Monoclinic Pb2CuWO6 from first principles

This crystal was built from Pb2CoWO6 (C2/m) by replacing Co by Cu.

How was it computed?
Structure relaxed by r2SCAN in the program VASP. Also run on that structure: the hybrid HSE06 (VASP).

Computing times, on virtual CPUs of a shared Intel Xeon server
Method | k-points | One run
r2SCAN (VASP) | 7×7×7 | not given
r2SCAN (GPAW) | 7×7×7 | 18 min on 8 CPUs
TASK (VASP) | 7×7×7 | not given
MS2 (VASP) | 7×7×7 | not given
HSE06 (VASP) | 4×4×4 | not given
One run is the wall time to compute the 10-atom cell from scratch, at fixed geometry with those k-points, plus any analysis of its bands, orbitals and charges, which differs between methods.

A machine-learned potential finds that this structure, once disturbed, distorts and gains at least 23 meV per atom. Spin-orbit coupling is left out of the properties listed below, though the crystal holds Pb and W. The spins were started parallel, and another order may lie lower.

Where are the atoms?
The crystal is monoclinic (C2/m). Its primitive cell in JSON:
{"lattice_angstrom": [[4.7563, -2.8695, -0.1624], [4.7563, 2.8695, -0.1624], [-3.3955, 0.0, 4.7983]], "species": ["O", "O", "O", "O", "O", "O", "Cu", "W", "Pb", "Pb"], "fractional": [[0.251, 0.251, 0.1898], [0.749, 0.749, 0.8102], [0.7764, 0.3007, 0.3094], [0.2236, 0.6993, 0.6906], [0.6993, 0.2236, 0.6906], [0.3007, 0.7764, 0.3094], [0.0, 0.0, 0.0], [0.5, 0.5, 0.5], [0.2493, 0.2493, 0.7377], [0.7507, 0.7507, 0.2623]]}

What is known of its stability?
At 0 K, the machine-learned potential CHGNet 0.3.0 finds it unstable, with imaginary vibration at the zone centre (down to 76i cm⁻¹).

What does the calculation predict?
Property | r2SCAN | HSE06
Band gap (eV) | 0.12 | 2.19
Formation energy (eV/atom) | −1.600 | n/a
Spin moment per atom (μB) | 0.10 | 0.10
Volume per atom (Å³) | 12.78 | n/a

The r2SCAN gap is so narrow that the bands may be crossed or inverted. PBEsol+DMFT in the program w2dynamics has no result, as its Monte Carlo chains kept copper's hole in too low an orbital.